Relaxed structures: TaMn2S6

In TaMn2S6, a fraction x of the Mn atoms was replaced by Cr. Every composition used one cell of 9 atoms with 2 of these sites, and the atoms and the lattice relaxed.

TaMnCrS6 (Cm), spin-polarized, relaxed in rVV10:
{"group": "Cm", "cell": {"a": 12.895, "b": 3.441, "c": 8.099, "beta": 105.95}, "sites": [["Cr", "2a", 0.1639, 0.5, 0.3306], ["Mn", "2a", 0.3304, 0, 0.6641], ["S", "2a", 0.0228, 0.5, 0.7979], ["S", "2a", 0.1468, 0, 0.5228], ["S", "2a", 0.1984, 0, 0.1348], ["S", "2a", 0.3077, 0.5, 0.8528], ["S", "2a", 0.3513, 0.5, 0.4765], ["S", "2a", 0.4695, 0, 0.2065], ["Ta", "2a", 0.0092, 0, 0.014]]}

TaCr2S6 (C2/m), spin-polarized, relaxed in rVV10:
{"group": "C2/m", "cell": {"a": 12.699, "b": 3.441, "c": 8.073, "beta": 105.58}, "sites": [["Cr", "4i", 0.1642, 0.5, 0.3275], ["S", "4i", 0.0309, 0.5, 0.7961], ["S", "4i", 0.1468, 0, 0.5217], ["S", "4i", 0.197, 0, 0.1387], ["Ta", "2a", 0, 0, 0]]}
